Cubic TaMoCuAl from first principles

TaMoCuAl was derived from TaRuCuAl (F-43m; itself made from TiNbRu2 by substitution) by replacing Ru by Mo.

The geometry is from r2SCAN (our DFT code, 500 eV cutoff) under symmetry constraints. Values from PBEsol (our DFT code) follow a separate relaxation.

Computing times, on virtual CPUs of a shared Intel Xeon (Granite Rapids) server
Method | k-points | One run
r2SCAN (our DFT code) | 10×10×10 | 35 s on 1 CPU
r2SCAN (GPAW) | 10×10×10 | not given
PBEsol (our DFT code) | 10×10×10 | 22 s on 1 CPU
MS2 (GPAW) | 10×10×10 | not given
One run is the wall time to compute the 4-atom cell from scratch, at fixed geometry with those k-points, plus any analysis of its bands, orbitals and charges, which differs between methods.

The plasma energy is the unscreened one, from the bands' slopes on the Fermi surface, which was sampled on a fine grid of its own, and not on the k-mesh. It is not the plasmon's energy, which is shifted by transitions between bands. Among metals that have been measured, Drude fits to optical data mostly come within 10% of such values for simple and noble metals. They are up to about 40% lower for transition metals and their compounds, and lower still for strongly correlated ones. Spin-orbit coupling can matter with Ta: in tests on metals with 5d elements, it lowered the plasma energy by 5% typically and 17% at most. The product ρλ of resistivity and mean free path follows from the Fermi surface alone, which was sampled on a fine grid of its own, and not on the k-mesh. It assumes one mean free path λ for all electrons, and gives neither ρ nor λ by itself. The smaller it is, the less resistivity a thin film's or wire's surfaces add. As a guide to real films it is rough: among metals that have been measured, fits to resistivity against thickness match it for some, and are larger for most, at times tenfold. Spin-orbit coupling can matter with Ta: in tests on W and Pt, it raised ρλ by 10 to 25%.

The crystal is cubic (F-43m). Its primitive cell in POSCAR format:
TaMoCuAl
1.0
0 3.1172 3.1172
3.1172 0 3.1172
3.1172 3.1172 0
Al Cu Mo Ta
1 1 1 1
Direct
0 0 0
0.75 0.75 0.75
0.25 0.25 0.25
0.5 0.5 0.5

At 0 K, PBEsol finds no imaginary vibration in a supercell of 108 atoms.

Property | Method and value
Formation energy (eV/atom) | r2SCAN gives 0.020, PBEsol gives 0.052
Volume per atom (Å³) | r2SCAN gives 15.14, PBEsol gives 14.91
Drude plasma energy (mean over directions), in eV | r2SCAN gives 4.68, PBEsol gives 4.64
Resistivity times mean free path, ρλ (mean over directions), in 10⁻¹⁶ Ω m² | r2SCAN gives 11.4, PBEsol gives 11.1

It has no band gap in r2SCAN, and the states at the Fermi level are mainly Ta d and Mo d.